SnGeSi14 (P-42m)

The starting structure is that of GeSi7 (P-43m), with half of the Ge replaced by Sn in one ordered arrangement.

How was it computed?
PBE: plane-wave DFT (our DFT code), gave the structure
HSE06@PBE: hybrid DFT (GPAW), at the PBE geometry
r2SCAN+rVV10+SOC: meta-GGA DFT (our DFT code), at the PBE geometry

Computing times, on virtual CPUs of a shared Intel Xeon (Granite Rapids) server
Method | k-points | One run
PBE (our DFT code) | 5×5×3 | 75 s on 1 CPU
r2SCAN+rVV10+SOC (our DFT code) | 5×5×3 | 4.7 min on 2 CPUs
HSE06@PBE (GPAW) | 3×3×2 | not given
One run is the wall time to compute the 16-atom cell from scratch, at fixed geometry with those k-points, plus any analysis of its bands, orbitals and charges, which differs between methods.

What does the calculation predict?
Property | Method and value
Band gap (eV) | PBE gives 0.33, HSE06@PBE gives 0.86, r2SCAN+rVV10+SOC gives 0.43
Formation energy (eV/atom) | PBE gives 0.043
Volume per atom (Å³) | PBE gives 21.44
Bulk modulus (GPa) | PBE gives 82
Harmonic-mean electron mass (m_e) | r2SCAN+rVV10+SOC gives 0.266
Harmonic-mean hole mass (m_e) | r2SCAN+rVV10+SOC gives 0.20

In PBE the gap is direct; the valence edge is mainly Si p. The tight-binding model GFN1-xTB disagrees on the band gap, giving 0.06 eV.

What is known of its stability?
At 0 K, PBE finds no imaginary vibration at the zone centre. In PBE it is unstable against its elements.

Where are the atoms?
{"space_group": "P-42m (No. 111)", "abc_angstrom": [5.557, 5.557, 11.11], "angles": [90, 90, 90], "sites": [["Si", "4n", 0.2508, 0.7492, 0.1243], ["Si", "1d", 0.5, 0.5, 0], ["Si", "4m", 0, 0.5, 0.2459], ["Si", "4n", 0.2642, 0.2642, 0.3667], ["Si", "1b", 0.5, 0.5, 0.5], ["Ge", "1a", 0, 0, 0], ["Sn", "1c", 0, 0, 0.5]]}